Relaxed structures: CoFBr

In CoFBr, a fraction x of the Co atoms was replaced by Ni. Every composition used one cell of 12 atoms with 4 of these sites, and the atoms and the lattice relaxed.

CoFBr (P21/m), spin-polarized, relaxed in BEEF-vdW (VASP):
{"group": "P2_1/m", "cell": {"a": 5.751, "b": 3.551, "c": 6.297, "beta": 108.38}, "sites": [["Br", "2e", 0.3294, 0.25, 0.2306], ["Co", "2e", 0.2391, 0.75, 0.4934], ["F", "2e", 0.1375, 0.25, 0.6404]]}

Co3NiF4Br4 (Cm), spin-polarized, relaxed in rVV10 (our DFT code):
{"group": "Cm", "cell": {"a": 11.33, "b": 7.01, "c": 6.769, "beta": 123.17}, "sites": [["Br", "2a", 0.0693, 0, 0.2077], ["Br", "2a", 0.0704, 0.5, 0.2217], ["Br", "4b", 0.1777, 0.2524, 0.7847], ["Co", "2a", 0, 0, 0.5041], ["Co", "4b", 0.2524, 0.2475, 0.4927], ["F", "2a", 0.379, 0.5, 0.6432], ["F", "2a", 0.38, 0, 0.6558], ["F", "4b", 0.3715, 0.2456, 0.3499], ["Ni", "2a", 0.4983, 0, 0.5129]]}

CoNiF2Br2 (Pm), spin-polarized, relaxed in r2SCAN+rVV10 (our DFT code):
{"group": "Pm", "cell": {"a": 5.639, "b": 3.431, "c": 6.011, "beta": 109.03}, "sites": [["Br", "1a", 0.3179, 0, 0.226], ["Br", "1b", 0.6722, 0.5, 0.7751], ["Co", "1a", 0.7663, 0, 0.5012], ["F", "1a", 0.1433, 0, 0.6511], ["F", "1b", 0.8638, 0.5, 0.3503], ["Ni", "1b", 0.2366, 0.5, 0.4963]]}

CoNiF2Br2 (Pm), spin-polarized, relaxed in rVV10 (our DFT code):
{"group": "Pm", "cell": {"a": 5.739, "b": 3.477, "c": 5.997, "beta": 109.71}, "sites": [["Br", "1a", 0.3172, 0, 0.223], ["Br", "1b", 0.6736, 0.5, 0.7784], ["Co", "1a", 0.7669, 0, 0.5027], ["F", "1a", 0.1444, 0, 0.6566], ["F", "1b", 0.8609, 0.5, 0.3446], ["Ni", "1b", 0.2369, 0.5, 0.4947]]}

CoNiF2Br2 (Pm), spin-polarized, relaxed in BEEF-vdW (VASP):
{"group": "Pm", "cell": {"a": 5.819, "b": 3.505, "c": 6.245, "beta": 108.38}, "sites": [["Br", "1a", 0.3269, 0, 0.2406], ["Br", "1b", 0.6634, 0.5, 0.7605], ["Co", "1a", 0.7687, 0, 0.5017], ["F", "1a", 0.1375, 0, 0.6515], ["F", "1b", 0.8667, 0.5, 0.3501], ["Ni", "1b", 0.2367, 0.5, 0.4955]]}

CoNi3F4Br4 (Cm), spin-polarized, not the ground state, relaxed in rVV10 (our DFT code):
{"group": "Cm", "cell": {"a": 11.464, "b": 6.924, "c": 6.724, "beta": 123.11}, "sites": [["Br", "2a", 0.4201, 0, 0.7789], ["Br", "2a", 0.4221, 0.5, 0.7687], ["Br", "4b", 0.3262, 0.2515, 0.2255], ["Co", "2a", 0.0097, 0.5, 0.5052], ["F", "2a", 0.116, 0, 0.336], ["F", "2a", 0.1181, 0.5, 0.3435], ["F", "4b", 0.1338, 0.2481, 0.6593], ["Ni", "2a", 0.0053, 0, 0.4903], ["Ni", "4b", 0.2444, 0.2487, 0.5039]]}

NiFBr (P21/m), spin-polarized, relaxed in r2SCAN+rVV10 (our DFT code):
{"group": "P2_1/m", "cell": {"a": 5.603, "b": 3.394, "c": 5.996, "beta": 108.87}, "sites": [["Br", "2e", 0.3245, 0.25, 0.2314], ["F", "2e", 0.1399, 0.25, 0.6572], ["Ni", "2e", 0.233, 0.75, 0.4976]]}

NiFBr (P21/m), spin-polarized, relaxed in rVV10 (our DFT code):
{"group": "P2_1/m", "cell": {"a": 5.723, "b": 3.445, "c": 6.019, "beta": 110.98}, "sites": [["Br", "2e", 0.3173, 0.25, 0.2293], ["F", "2e", 0.1462, 0.25, 0.6638], ["Ni", "2e", 0.2322, 0.75, 0.4966]]}

NiFBr (P21/m), spin-polarized, relaxed in BEEF-vdW (VASP):
{"group": "P2_1/m", "cell": {"a": 5.775, "b": 3.474, "c": 6.222, "beta": 108.27}, "sites": [["Br", "2e", 0.3328, 0.25, 0.2451], ["F", "2e", 0.1359, 0.25, 0.6575], ["Ni", "2e", 0.2324, 0.75, 0.4964]]}
